Computed properties of Ca3La3AsP2S3 (Cm)

Ca3La3AsP2S3 was built from CaLaAsSe (R3m) by replacing Se by S, then replacing 66.7% of the As by P in an ordered pattern.

Method
The DFT code relaxed the cell in HSE06, with the DFT code's soft PAW datasets, plane waves to 420 eV, Gaussian smearing of 0.02 eV, and energies, forces and stresses corrected to twice the k-points along each axis by r2SCAN's change. A copy was also relaxed with r2SCAN and the machine-learned potential PET-MAD-S 1.6.

Computing times, on virtual CPUs of a shared AMD EPYC server
Method | k-points | One run
HSE06 | 3×3×3 | 78 s on 2 CPUs
r2SCAN | 4×5×5 | 3.2 min on 1 CPU
HISS | 2×2×2 | 80 s on 1 CPU
PET-MAD-S 1.6 | n/a | under 1 s on 1 CPU
One run is the wall time to compute the 12-atom cell from scratch, at fixed geometry with those k-points, plus any analysis of its bands, orbitals and charges, which differs between methods. Semilocal runs correct the energies, forces and stresses of HSE06 and HISS for a coarse k-mesh, and a single run's time leaves them out.

The formation energy's elemental references include orthorhombic P and the S8 molecule.

Structure
data_Ca3La3AsP2S3
_symmetry_space_group_name_H-M 'Cm'
_symmetry_Int_Tables_number 8
_cell_length_a 7.315
_cell_length_b 12.67
_cell_length_c 7.203
_cell_angle_alpha 90
_cell_angle_beta 109.79
_cell_angle_gamma 90
loop_
_atom_site_label
_atom_site_fract_x
_atom_site_fract_y
_atom_site_fract_z
Ca1 0.0034 0 0.9953
Ca2 0.4961 0.1692 0.9961
As1 0.7464 0 0.2401
P1 0.2488 0.1665 0.246
S1 0.2487 0.3334 0.7446
S2 0.2473 0 0.7445
La1 0.4909 0 0.4831
La2 0.4957 0.3316 0.4818

Properties
Method | Band gap (eV) | Formation energy (eV/atom) | Volume per atom (Å³) | Bulk modulus (GPa)
HSE06 | 1.39 | −1.984 | 26.18 | n/a
r2SCAN | 1.10 | −2.076 | 26.29 | n/a
PET-MAD-S 1.6 | n/a | −2.082 | 26.23 | 56

In HSE06 the gap is indirect. PBEsol in a DFT program disagrees on the band gap, giving 0.61 eV.

Stability
At 0 K, HSE06 finds no imaginary vibration at the zone centre.